Relaxed structures: BaTi2SnO6

In BaTi2SnO6, every Ti atom was replaced by Sc, Cr, Mn or Fe. Each began in the structure of BaTi2SnO6, and the atoms and the lattice relaxed within its symmetry.

BaFe2SnO6 (P4/mmm), spin-polarized, unstable to distortion according to a learned potential, relaxed in PBEsol (VASP):
{"group": "P4/mmm", "cell": {"a": 3.839, "c": 7.624}, "sites": [["Ba", "1c", 0.5, 0.5, 0], ["Fe", "2g", 0, 0, 0.2548], ["O", "1a", 0, 0, 0], ["O", "1b", 0, 0, 0.5], ["O", "4i", 0, 0.5, 0.2659], ["Sn", "1d", 0.5, 0.5, 0.5]]}

BaCr2SnO6 (P4/mmm), held on the lattice of BaTi2SnO6, spin-polarized, relaxed in PBEsol (VASP):
{"group": "P4/mmm", "cell": {"a": 3.94, "c": 7.864}, "sites": [["Ba", "1c", 0.5, 0.5, 0], ["Cr", "2g", 0, 0, 0.256], ["O", "1a", 0, 0, 0], ["O", "1b", 0, 0, 0.5], ["O", "4i", 0, 0.5, 0.2625], ["Sn", "1d", 0.5, 0.5, 0.5]]}
